MnCdCu4Si2Se8 (Pm)

This crystal was derived from MgCu2SiSe4 (Pmn21) by replacing 50% of the Mg by Cd in an ordered pattern, then replacing Mg by Mn.

Method
VASP relaxed the cell in PBEsol, with PBE PAW potentials (Si, Mn_pv, Cu, Se, Cd), a 500 eV cutoff, Gaussian smearing of 0.02 eV. That geometry also served for the hybrid HSE06 (VASP).

Computing times, on virtual CPUs of a shared server
Method | k-points | One run
PBEsol (VASP) | 3×4×4 | 4.2 min on 16 CPUs
mBJ (VASP) | 3×4×4 | 23 min on 16 CPUs
HSE06 (VASP) | 2×2×2 | 13 min on 16 CPUs
One run is the wall time to compute the 16-atom cell from scratch, at fixed geometry with those k-points, plus any analysis of its bands, orbitals and charges, which differs between methods.

The formation energy's elemental references include antiferromagnetic fcc Mn. The spins were started parallel, and another order may lie lower.

Properties
Property | PBEsol | HSE06
Band gap (eV) | 0.50 | 1.75
Formation energy (eV/atom) | −0.328 | n/a
Spin moment per atom (μB) | 0.31 | 0.31
Volume per atom (Å³) | 21.53 | n/a

In PBEsol the valence edge is mainly Cu d and Se p. Local-orbital PBE in the program SIESTA disagrees on the volume per atom, giving 23.22 Å³.

Stability
At 0 K, the machine-learned potential PET-OMat-S+D3(BJ) finds no imaginary vibration in a supercell of 64 atoms.

Structure
data_MnCdCu4Si2Se8
_symmetry_space_group_name_H-M 'Pm'
_symmetry_Int_Tables_number 6
_cell_length_a 6.481
_cell_length_b 7.905
_cell_length_c 6.725
_cell_angle_alpha 90
_cell_angle_beta 90.04
_cell_angle_gamma 90
loop_
_atom_site_label
_atom_site_fract_x
_atom_site_fract_y
_atom_site_fract_z
Cd1 0.9985 0.5 0.3508
Mn1 0.5059 0 0.6556
Si1 0.4999 0.5 0.6756
Si2 0.0056 0 0.3256
Cu1 0.9912 0.2418 0.821
Cu2 0.4964 0.2465 0.1733
Se1 0.6259 0.2623 0.8378
Se2 0.1291 0.2298 0.1535
Se3 0.1456 0.5 0.713
Se4 0.6481 0 0.3132
Se5 0.5923 0.5 0.3448
Se6 0.1193 0 0.6502